Relaxed structures: MnTe2

In MnTe2, one Mn atom in 9 was replaced by Al or Ga. All runs used one cell of 27 atoms, in which the atoms and the lattice relaxed.

MnTe2 (P-3m1), spin-polarized, relaxed in r2SCAN+rVV10:
{"group": "P-3m1", "cell": {"a": 3.918, "c": 5.927}, "sites": [["Mn", "1a", 0, 0, 0], ["Te", "2d", "1/3", "2/3", 0.2536]]}

Al substituting for Mn in MnTe2 (P-3m1), 1 in 9, spin-polarized, relaxed in r2SCAN+rVV10:
{"group": "R-3m", "cell": {"a": 11.747, "c": 17.957}, "sites": [["Al", "3a", 0, 0, 0], ["Mn", "6c", 0, 0, 0.3337], ["Mn", "18f", 0, 0.3328, 0], ["Te", "18h", 0.1085, 0.5542, 0.5817], ["Te", "18h", 0.1106, 0.5553, 0.9168], ["Te", "18h", 0.111, 0.5555, 0.2494]]}

Al substituting for Mn in MnTe2 (P-3m1), 1 in 9, spin-polarized, relaxed in rVV10:
{"group": "R-3m", "cell": {"a": 11.792, "c": 18.192}, "sites": [["Al", "3a", 0, 0, 0], ["Mn", "6c", 0, 0, 0.3336], ["Mn", "18f", 0, 0.3338, 0], ["Te", "18h", 0.1058, 0.5529, 0.5822], ["Te", "18h", 0.1109, 0.5555, 0.9172], ["Te", "18h", 0.1111, 0.5555, 0.2501]]}

Ga substituting for Mn in MnTe2 (P-3m1), 1 in 9, spin-polarized, relaxed in r2SCAN+rVV10:
{"group": "R-3m", "cell": {"a": 11.779, "c": 17.818}, "sites": [["Ga", "3a", 0, 0, 0], ["Mn", "6c", 0, 0, 0.3338], ["Mn", "18f", 0, 0.3337, 0], ["Te", "18h", 0.1052, 0.5526, 0.5808], ["Te", "18h", 0.111, 0.5555, 0.9163], ["Te", "18h", 0.1111, 0.2222, 0.5823]]}

Ga substituting for Mn in MnTe2 (P-3m1), 1 in 9, spin-polarized, relaxed in rVV10:
{"group": "R-3m", "cell": {"a": 11.836, "c": 18.01}, "sites": [["Ga", "3a", 0, 0, 0], ["Mn", "6c", 0, 0, 0.334], ["Mn", "18f", 0, 0.335, 0], ["Te", "18h", 0.099, 0.5495, 0.5818], ["Te", "18h", 0.1108, 0.2216, 0.2503], ["Te", "18h", 0.1111, 0.5555, 0.2497]]}
